Relaxed structures: HfZrTiN3

Biaxial strain was applied to HfZrTiN3 in the (0001) plane. Positive strain is tensile. The atoms and the rest of the lattice relaxed, so that the only stress is the imposed one.

HfZrTiN3 (P3m1), -2.4% biaxial strain in the (0001) plane, relaxed in r2SCAN (VASP):
{"group": "P3m1", "cell": {"a": 3.082, "c": 7.847}, "sites": [["Hf", "1c", "2/3", "1/3", 0.3409], ["N", "1a", 0, 0, 0.1757], ["N", "1b", "1/3", "2/3", 0.5077], ["N", "1c", "2/3", "1/3", 0.8154], ["Ti", "1a", 0, 0, 0.6676], ["Zr", "1b", "1/3", "2/3", 0.9926]]}

HfZrTiN3 (P3m1), -2.4% biaxial strain in the (0001) plane, relaxed in PBEsol (VASP):
{"group": "P3m1", "cell": {"a": 3.061, "c": 7.797}, "sites": [["Hf", "1c", "2/3", "1/3", 0.3412], ["N", "1a", 0, 0, 0.1739], ["N", "1b", "1/3", "2/3", 0.5098], ["N", "1c", "2/3", "1/3", 0.8155], ["Ti", "1a", 0, 0, 0.6672], ["Zr", "1b", "1/3", "2/3", 0.9925]]}

HfZrTiN3 (P3m1), -1.2% biaxial strain in the (0001) plane, relaxed in r2SCAN (VASP):
{"group": "P3m1", "cell": {"a": 3.12, "c": 7.77}, "sites": [["Hf", "1c", "2/3", "1/3", 0.3412], ["N", "1a", 0, 0, 0.1755], ["N", "1b", "1/3", "2/3", 0.5069], ["N", "1c", "2/3", "1/3", 0.8163], ["Ti", "1a", 0, 0, 0.6681], ["Zr", "1b", "1/3", "2/3", 0.992]]}

HfZrTiN3 (P3m1), -1.2% biaxial strain in the (0001) plane, relaxed in PBEsol (VASP):
{"group": "P3m1", "cell": {"a": 3.098, "c": 7.719}, "sites": [["Hf", "1c", "2/3", "1/3", 0.3414], ["N", "1a", 0, 0, 0.1738], ["N", "1b", "1/3", "2/3", 0.509], ["N", "1c", "2/3", "1/3", 0.8162], ["Ti", "1a", 0, 0, 0.6675], ["Zr", "1b", "1/3", "2/3", 0.9922]]}

HfZrTiN3 (P3m1), +1.2% biaxial strain in the (0001) plane, relaxed in r2SCAN (VASP):
{"group": "P3m1", "cell": {"a": 3.196, "c": 7.62}, "sites": [["Hf", "1c", "2/3", "1/3", 0.3419], ["N", "1a", 0, 0, 0.1751], ["N", "1b", "1/3", "2/3", 0.505], ["N", "1c", "2/3", "1/3", 0.8184], ["Ti", "1a", 0, 0, 0.6693], ["Zr", "1b", "1/3", "2/3", 0.9903]]}

HfZrTiN3 (P3m1), +1.2% biaxial strain in the (0001) plane, relaxed in PBEsol (VASP):
{"group": "P3m1", "cell": {"a": 3.174, "c": 7.564}, "sites": [["Hf", "1c", "2/3", "1/3", 0.342], ["N", "1a", 0, 0, 0.1735], ["N", "1b", "1/3", "2/3", 0.5074], ["N", "1c", "2/3", "1/3", 0.8179], ["Ti", "1a", 0, 0, 0.6683], ["Zr", "1b", "1/3", "2/3", 0.9909]]}

HfZrTiN3 (P3m1), +2.4% biaxial strain in the (0001) plane, relaxed in r2SCAN (VASP):
{"group": "P3m1", "cell": {"a": 3.233, "c": 7.549}, "sites": [["Hf", "1c", "2/3", "1/3", 0.3425], ["N", "1a", 0, 0, 0.1749], ["N", "1b", "1/3", "2/3", 0.504], ["N", "1c", "2/3", "1/3", 0.8193], ["Ti", "1a", 0, 0, 0.67], ["Zr", "1b", "1/3", "2/3", 0.9893]]}

HfZrTiN3 (P3m1), +2.4% biaxial strain in the (0001) plane, relaxed in PBEsol (VASP):
{"group": "P3m1", "cell": {"a": 3.211, "c": 7.49}, "sites": [["Hf", "1c", "2/3", "1/3", 0.3425], ["N", "1a", 0, 0, 0.1734], ["N", "1b", "1/3", "2/3", 0.5065], ["N", "1c", "2/3", "1/3", 0.8187], ["Ti", "1a", 0, 0, 0.6688], ["Zr", "1b", "1/3", "2/3", 0.99]]}

HfZrTiN3 (P3m1), +2.4% biaxial strain in the (0001) plane, other dimensions held, relaxed in r2SCAN (VASP):
{"group": "P3m1", "cell": {"a": 3.233, "c": 7.692}, "sites": [["Hf", "1c", "2/3", "1/3", 0.342], ["N", "1a", 0, 0, 0.1756], ["N", "1b", "1/3", "2/3", 0.5032], ["N", "1c", "2/3", "1/3", 0.8193], ["Ti", "1a", 0, 0, 0.6702], ["Zr", "1b", "1/3", "2/3", 0.9897]]}

HfZrTiN3 (P3m1), +2.4% biaxial strain in the (0001) plane, other dimensions held, relaxed in PBEsol (VASP):
{"group": "P3m1", "cell": {"a": 3.211, "c": 7.639}, "sites": [["Hf", "1c", "2/3", "1/3", 0.342], ["N", "1a", 0, 0, 0.1739], ["N", "1b", "1/3", "2/3", 0.5059], ["N", "1c", "2/3", "1/3", 0.8188], ["Ti", "1a", 0, 0, 0.6689], ["Zr", "1b", "1/3", "2/3", 0.9905]]}
